Relaxed structures: Hf3Zr3Al2N2

The amount of Ga in Hf3Zr3Al2N2 was varied, by putting it in place of one Al atom (site 1 of 2) in cells of 30 and 20 atoms. In each cell the atoms and the lattice relaxed.

Ga substituting for Al (site 1 of 2) in Hf3Zr3Al2N2 (Amm2), 16.7% Ga, relaxed in PBEsol (VASP):
{"group": "Amm2", "cell": {"a": 8.85, "b": 9.938, "c": 11.359}, "sites": [["Al", "2a", 0, 0, 0.2513], ["Al", "4d", 0, 0.1672, 0.7508], ["Al", "4e", 0.5, 0.1631, 0.2457], ["Ga", "2b", 0.5, 0, 0.744], ["Hf", "2b", 0.5, 0, 0.0436], ["Hf", "4c", 0.2103, 0, 0.6273], ["Hf", "4e", 0.5, 0.1672, 0.5452], ["Hf", "8f", 0.2092, 0.1662, 0.1261], ["N", "4c", 0.2518, 0, 0.0018], ["N", "8f", 0.2517, 0.1669, 0.503], ["Zr", "2a", 0, 0, 0.9559], ["Zr", "4c", 0.2925, 0, 0.373], ["Zr", "4d", 0, 0.1666, 0.4575], ["Zr", "8f", 0.295, 0.1666, 0.8715]]}

Ga substituting for Al (site 1 of 2) in Hf3Zr3Al2N2 (Amm2), 25% Ga, relaxed in PBEsol (VASP):
20
Lattice="0 1.6576 5.6744 0 -6.6324 0.0005 8.8351 0 0" pbc="T T T"
N 2.229 -3.316 0.033
N 6.606 -3.316 0.033
N 2.224 -0.001 0.027
N 6.611 -0.001 0.027
Hf 4.418 -3.312 0.529
Hf 4.418 -0.005 0.507
Hf 1.84 -4.975 1.432
Hf 6.995 -4.975 1.432
Hf 1.851 -1.656 1.437
Hf 6.984 -1.656 1.437
Al 4.418 -4.98 2.786
Al 0 -3.312 2.849
Ga 4.418 -1.653 2.771
Al 0 -0.004 2.849
Zr 2.61 -3.311 4.221
Zr 6.225 -3.311 4.221
Zr 2.608 -0.007 4.223
Zr 6.227 -0.007 4.223
Zr 0 -4.976 5.181
Zr 0 -1.656 5.184
